Relaxed structures: Fe2PtNi

Films of Fe2PtNi with (11-20) faces were cut to different thicknesses. Each has the bulk's composition, and bare surfaces. Indices refer to the conventional cell of the ordered crystal (R-3m). The in-plane lattice was held at the bulk's, and all atoms relaxed.

The (11-20) surface of Fe2PtNi (R-3m), 3.9 Å film, spin-polarized, relaxed in PBEsol:
12
Lattice="8.4951 0 0 -0.8025 4.4507 0 0 0 15.6111" pbc="T T F"
Pt 4.248 0 6.434
Fe 1.837 1.097 6.648
Fe 5.855 3.354 6.648
Ni -0.401 2.225 6.696
Ni 0 0 7.806
Fe 6.216 1.093 7.806
Pt 3.846 2.225 7.806
Fe 1.477 3.358 7.806
Ni -0.401 2.225 8.915
Fe 1.837 1.097 8.963
Fe 5.855 3.354 8.963
Pt 4.248 0 9.177

The (11-20) surface of Fe2PtNi (R-3m), 3.9 Å film, spin-polarized, relaxed in r2SCAN:
12
Lattice="8.5196 -0.0222 0 -0.8165 4.5279 0 0 0 15.6111" pbc="T T F"
Pt 4.26 -0.011 6.416
Fe 1.836 1.099 6.633
Fe 5.867 3.407 6.633
Ni -0.408 2.264 6.692
Ni 0 0 7.806
Fe 6.225 1.092 7.806
Pt 3.852 2.253 7.806
Fe 1.478 3.413 7.806
Ni -0.408 2.264 8.919
Fe 1.836 1.099 8.978
Fe 5.867 3.407 8.978
Pt 4.26 -0.011 9.195

The (11-20) surface of Fe2PtNi (R-3m), 5.2 Å film, spin-polarized, relaxed in PBEsol:
16
Lattice="8.4951 0 0 -0.8025 4.4507 0 0 0 16.9166" pbc="T T F"
Pt 4.248 0 6.445
Fe 1.809 1.108 6.681
Fe 5.884 3.342 6.681
Ni -0.401 2.225 6.819
Pt 3.846 2.225 7.704
Ni 0 0 7.751
Fe 6.233 1.088 7.798
Fe 1.459 3.362 7.798
Fe 1.86 1.137 9.119
Fe 5.832 3.314 9.119
Pt 4.248 0 9.212
Ni -0.401 2.225 9.166
Ni 0 0 10.097
Fe 6.285 1.117 10.236
Fe 1.408 3.334 10.236
Pt 3.846 2.225 10.471

The (11-20) surface of Fe2PtNi (R-3m), 5.2 Å film, spin-polarized, relaxed in r2SCAN:
16
Lattice="8.5196 -0.0222 0 -0.8165 4.5279 0 0 0 16.9166" pbc="T T F"
Pt 4.26 -0.011 6.445
Fe 1.798 1.108 6.586
Fe 5.905 3.397 6.586
Ni -0.408 2.264 6.852
Pt 3.852 2.253 7.649
Ni 0 0 7.699
Fe 6.237 1.073 7.802
Fe 1.466 3.433 7.802
Fe 1.874 1.169 9.115
Fe 5.829 3.337 9.115
Ni -0.408 2.264 9.218
Pt 4.26 -0.011 9.267
Ni 0 0 10.064
Fe 6.314 1.133 10.331
Fe 1.39 3.372 10.331
Pt 3.852 2.253 10.472

The (11-20) surface of Fe2PtNi (R-3m), 6.5 Å film, spin-polarized, relaxed in PBEsol:
20
Lattice="8.4951 0 0 -0.8025 4.4507 0 0 0 18.2221" pbc="T T F"
Pt 4.248 0 6.427
Fe 1.8 1.07 6.667
Fe 5.893 3.381 6.667
Ni -0.401 2.225 6.802
Pt 3.846 2.225 7.694
Fe 6.243 1.097 7.799
Fe 1.45 3.354 7.799
Ni 0 0 7.855
Pt 4.248 0 9.111
Fe 1.844 1.13 9.111
Ni -0.401 2.225 9.111
Fe 5.849 3.32 9.111
Ni 0 0 10.368
Fe 6.243 1.097 10.423
Fe 1.45 3.354 10.423
Pt 3.846 2.225 10.528
Ni -0.401 2.225 11.42
Fe 1.8 1.07 11.555
Fe 5.893 3.381 11.555
Pt 4.248 0 11.795

The (11-20) surface of Fe2PtNi (R-3m), 6.5 Å film, spin-polarized, relaxed in r2SCAN:
20
Lattice="8.5196 -0.0222 0 -0.8165 4.5279 0 0 0 18.2221" pbc="T T F"
Pt 4.26 -0.011 6.415
Fe 1.792 1.07 6.611
Fe 5.911 3.435 6.611
Ni -0.408 2.264 6.796
Pt 3.852 2.253 7.665
Fe 6.253 1.099 7.776
Fe 1.45 3.407 7.776
Ni 0 0 7.859
Pt 4.26 -0.011 9.111
Fe 1.851 1.178 9.111
Ni -0.408 2.264 9.111
Fe 5.852 3.328 9.111
Ni 0 0 10.363
Fe 6.253 1.099 10.446
Fe 1.45 3.407 10.446
Pt 3.852 2.253 10.557
Ni -0.408 2.264 11.426
Fe 1.792 1.07 11.611
Fe 5.911 3.435 11.611
Pt 4.26 -0.011 11.808

The (11-20) surface of Fe2PtNi (R-3m), 7.8 Å film, spin-polarized, relaxed in PBEsol:
24
Lattice="8.4951 0 0 -0.8025 4.4507 0 0 0 19.5276" pbc="T T F"
Pt 4.248 0 6.399
Fe 1.797 1.083 6.68
Fe 5.896 3.367 6.68
Ni -0.401 2.225 6.871
Pt 3.846 2.225 7.674
Fe 6.239 1.095 7.817
Fe 1.453 3.356 7.817
Ni 0 0 7.87
Pt 4.248 0 9.104
Fe 1.833 1.129 9.095
Fe 5.86 3.322 9.095
Ni -0.401 2.225 9.208
Ni 0 0 10.32
Fe 6.261 1.097 10.432
Pt 3.846 2.225 10.424
Fe 1.432 3.354 10.432
Fe 1.855 1.131 11.711
Ni -0.401 2.225 11.658
Fe 5.838 3.32 11.711
Pt 4.248 0 11.853
Ni 0 0 12.657
Fe 6.297 1.142 12.848
Fe 1.396 3.309 12.848
Pt 3.846 2.225 13.129

The (11-20) surface of Fe2PtNi (R-3m), 7.8 Å film, spin-polarized, relaxed in r2SCAN:
24
Lattice="8.5196 -0.0222 0 -0.8165 4.5279 0 0 0 19.5276" pbc="T T F"
Pt 4.26 -0.011 6.381
Fe 1.788 1.096 6.598
Fe 5.916 3.41 6.598
Ni -0.408 2.264 6.887
Pt 3.852 2.253 7.623
Ni 0 0 7.836
Fe 6.247 1.083 7.783
Fe 1.457 3.423 7.783
Pt 4.26 -0.011 9.113
Fe 1.827 1.183 9.06
Fe 5.876 3.323 9.06
Ni -0.408 2.264 9.236
Ni 0 0 10.292
Pt 3.852 2.253 10.414
Fe 6.284 1.059 10.467
Fe 1.419 3.447 10.467
Fe 1.865 1.159 11.745
Ni -0.408 2.264 11.692
Fe 5.838 3.347 11.745
Pt 4.26 -0.011 11.905
Ni 0 0 12.641
Fe 6.324 1.146 12.929
Fe 1.379 3.36 12.929
Pt 3.852 2.253 13.146
